Crystal record: NaCa2Ga4 (Immm)

This crystal was derived from SrCa2Ga4 (Immm) by replacing Sr by Na.

Structure relaxed by PBEsol in the program VASP.

Computing times, on virtual CPUs of a shared Intel Xeon server
Method | k-points | One run
PBEsol (VASP) | 9×9×9 | 84 s on 16 CPUs
One run is the wall time to compute the 7-atom cell from scratch, at fixed geometry with those k-points, plus any analysis of its bands, orbitals and charges, which differs between methods.

The cell's proportions changed by 25% as it relaxed. The density of states is a broadened average over interpolated bands, and can be 20% or more from the value at the Fermi level itself.

data_NaCa2Ga4
_symmetry_space_group_name_H-M 'Immm'
_symmetry_Int_Tables_number 71
_cell_length_a 3.779
_cell_length_b 4.409
_cell_length_c 19.292
_cell_angle_alpha 90
_cell_angle_beta 90
_cell_angle_gamma 90
loop_
_atom_site_label
_atom_site_fract_x
_atom_site_fract_y
_atom_site_fract_z
Ca1 0 0.5 0.1903
Ga1 0 0 0.4356
Ga2 0.5 0 0.137
Na1 0 0 0

Formation energy (eV/atom): PBEsol gives −0.296
Volume per atom (Å³): PBEsol gives 22.96
Density of states at E_F (states/eV per atom): PBEsol gives 0.44

It has no band gap in PBEsol, and the states at the Fermi level are mainly Ga p and Ca d. The machine-learned potential SevenNet-0 has no result, as it relaxes the crystal to another structure.